WAl2Mo2C5 (R3m)

WAl2Mo2C5 was built from WTi2Mo2C5 (R3m; itself made from Ta4WC5 by substitution) by replacing Ti by Al.

Method
Structure relaxed by r2SCAN in the program VASP. Relaxed separately: the machine-learned potential PET-OMAD-S.

Computing times, on virtual CPUs of a shared Intel Xeon server
Method | k-points | One run
r2SCAN (VASP) | 11×11×11 | 3.8 min on 4 CPUs
PET-OMAD-S | n/a | under 1 s on 1 CPU
One run is the wall time to compute the 10-atom cell from scratch, at fixed geometry with those k-points, plus any analysis of its bands, orbitals and charges, which differs between methods.

The formation energy's elemental references include diamond-cubic C. The density of states is a broadened average over interpolated bands, and can be 20% or more from the value at the Fermi level itself.

Structure
The crystal is trigonal (R3m). Its primitive cell in JSON:
{"lattice_angstrom": [[1.5221, -2.6363, 0.0], [1.5221, 2.6363, 0.0], [-1.5221, 0.8788, 12.603]], "species": ["C", "C", "C", "C", "C", "Al", "Al", "Mo", "Mo", "W"], "fractional": [[0.2005, 0.6003, 0.8008], [0.001, 0.0005, 0.0015], [0.8001, 0.4, 0.2001], [0.3989, 0.1994, 0.5983], [0.6001, 0.8, 0.4001], [0.192, 0.096, 0.2879], [0.4068, 0.7034, 0.1102], [0.6005, 0.3002, 0.9007], [0.8001, 0.9001, 0.7002], [0.0001, 0.5001, 0.5002]]}

Properties
Property | r2SCAN | PET-OMAD-S
Formation energy (eV/atom) | 0.132 | 0.182
Volume per atom (Å³) | 10.11 | 9.99
Bulk modulus (GPa) | n/a | 260
Density of states at E_F (states/eV per atom) | 0.36 | n/a

It has no band gap in r2SCAN, and the states at the Fermi level are mainly Mo d and C p.

Stability
At 0 K, PET-OMAD-S finds it unstable, with imaginary vibration in a supercell of 40 atoms (down to 155i cm⁻¹). In r2SCAN it is unstable against its elements.